CrMoSi2C4 (P3m1)

CrMoSi2C4 was modelled from NbMoSi2C4 (P3m1; itself made from SiC by substitution) by rearranging the Si and Mo atoms into a pattern of space group P3m1, then replacing Nb by Cr.

Method
Structure relaxed by PBEsol in the program GPAW. Also run on that structure: r2SCAN (VASP) and MS-PBEl (VASP). Relaxed separately: the machine-learned potential PET-OMat-S.

Computing times, on virtual CPUs of a shared Intel Xeon server
Method | k-points | One run
PBEsol (GPAW) | 13×13×2 | 7.2 min on 8 CPUs
r2SCAN (VASP) | 13×13×2 | not given
MS-PBEl (VASP) | 13×13×2 | not given
PET-OMat-S | n/a | under 1 s on 1 CPU
One run is the wall time to compute the 16-atom cell from scratch, at fixed geometry with those k-points, plus any analysis of its bands, orbitals and charges, which differs between methods.

The formation energy's elemental references include diamond-cubic C. MS-PBEl is a meta-GGA “made simple”, meant for molecules on metals. The density of states is a broadened average over interpolated bands, and can be 20% or more from the value at the Fermi level itself. The spins were started parallel, and another order may lie lower.

Structure
The crystal is trigonal (P3m1). Its primitive cell in extended XYZ format, in Å:
16
Lattice="3.1243 0 0 -1.5621 2.7057 0 0 0 20.7663" pbc="T T T"
C 1.562 0.902 7.8
C 1.562 0.902 17.985
C 0 1.804 2.662
C 0 1.804 12.824
C 0 0 5.158
C 0 0 15.751
C 0 0 0.17
C 0 0 10.305
Si 1.562 0.902 9.694
Si 0 1.804 4.594
Si 0 0 2.073
Si 0 0 12.227
Mo 1.562 0.902 19.988
Mo 0 1.804 14.922
Cr 0 0 7.14
Cr 0 0 17.687

Properties
Property | Method and value
Formation energy (eV/atom) | PBEsol gives 0.186, PET-OMat-S gives 0.160
Spin moment per atom (μB) | PBEsol gives 0.14, r2SCAN gives 0.16, MS-PBEl gives 0.16
Volume per atom (Å³) | PBEsol gives 10.97, PET-OMat-S gives 11.20
Bulk modulus (GPa) | PET-OMat-S gives 187
Density of states within 0.4 eV of E_F (states/eV per atom) | PBEsol gives 0.30, r2SCAN gives 0.22, MS-PBEl gives 0.23

It has no band gap in PBEsol, and the states at the Fermi level are mainly Cr d and Mo d.

Stability
At 0 K, PET-OMat-S finds no imaginary vibration in a supercell of 64 atoms. In PBEsol it is unstable against its elements.